Relaxed structures: Br

The crystal structure of Br was changed from Cmce to Immm or I4/mmm. The composition was held, and the atoms and the lattice relaxed within each structure's symmetry.

Br (Cmce), unstable to distortion according to a learned potential, relaxed in PBEsol+D3(BJ) (GPAW):
{"group": "Cmce", "cell": {"a": 6.659, "b": 3.955, "c": 8.446}, "sites": [["Br", "8f", 0, 0.1617, 0.121]]}

Br (Cmce), unstable to distortion according to a learned potential, relaxed in r2SCAN+rVV10 (VASP):
{"group": "Cmce", "cell": {"a": 6.757, "b": 4.167, "c": 8.667}, "sites": [["Br", "8f", 0, 0.1457, 0.1168]]}

Br (Immm), unstable to distortion according to a learned potential, relaxed in r2SCAN+D3(BJ) (VASP):
{"group": "Immm", "cell": {"a": 2.598, "b": 3.295, "c": 6.925}, "sites": [["Br", "2a", 0, 0, 0]]}

Br (Immm), unstable to distortion according to a learned potential, relaxed in rev-vdW-DF2 (Quantum ESPRESSO):
{"group": "Immm", "cell": {"a": 2.623, "b": 3.297, "c": 6.917}, "sites": [["Br", "2a", 0, 0, 0]]}

Br (Immm), unstable to distortion according to a learned potential, relaxed in PBEsol+D3(BJ) (GPAW):
{"group": "Immm", "cell": {"a": 2.576, "b": 3.187, "c": 6.648}, "sites": [["Br", "2a", 0, 0, 0]]}

Br (Immm), unstable to distortion according to a learned potential, relaxed in r2SCAN+rVV10 (VASP):
{"group": "Immm", "cell": {"a": 2.6, "b": 3.285, "c": 6.826}, "sites": [["Br", "2a", 0, 0, 0]]}

Br (I4/mmm), unstable to distortion according to a learned potential, relaxed in r2SCAN+D3(BJ) (VASP):
{"group": "I4/mmm", "cell": {"a": 2.843, "c": 7.05}, "sites": [["Br", "2a", 0, 0, 0]]}

Br (I4/mmm), unstable to distortion according to a learned potential, relaxed in rev-vdW-DF2 (Quantum ESPRESSO):
{"group": "I4/mmm", "cell": {"a": 2.862, "c": 7.027}, "sites": [["Br", "2a", 0, 0, 0]]}

Br (I4/mmm), unstable to distortion according to a learned potential, relaxed in PBEsol+D3(BJ) (GPAW):
{"group": "I4/mmm", "cell": {"a": 2.798, "c": 6.753}, "sites": [["Br", "2a", 0, 0, 0]]}
